Relaxed structures: ScNi2

In ScNi2, every Sc atom was replaced by Y, Lu or Hf. Each began in the structure of ScNi2, and the atoms and the lattice relaxed within its symmetry.

YNi2 (Fd-3m), relaxed in r2SCAN (VASP):
{"group": "Fd-3m", "origin": 2, "cell": {"a": 7.126}, "sites": [["Ni", "16d", 0, 0, 0.5], ["Y", "8a", 0.125, 0.125, 0.125]]}

LuNi2 (Fd-3m), relaxed in r2SCAN (VASP):
{"group": "Fd-3m", "origin": 2, "cell": {"a": 7.015}, "sites": [["Lu", "8a", 0.125, 0.125, 0.125], ["Ni", "16d", 0, 0, 0.5]]}

LuNi2 (Fd-3m), held on the lattice of ScNi2, spin-polarized, relaxed in r2SCAN (VASP):
{"group": "Fd-3m", "origin": 2, "cell": {"a": 6.857}, "sites": [["Lu", "8a", 0.125, 0.125, 0.125], ["Ni", "16d", 0, 0, 0.5]]}

LuNi2 (Fd-3m), held on the lattice of ScNi2, spin-polarized, relaxed in PBEsol (VASP):
{"group": "Fd-3m", "origin": 2, "cell": {"a": 6.814}, "sites": [["Lu", "8a", 0.125, 0.125, 0.125], ["Ni", "16d", 0, 0, 0.5]]}
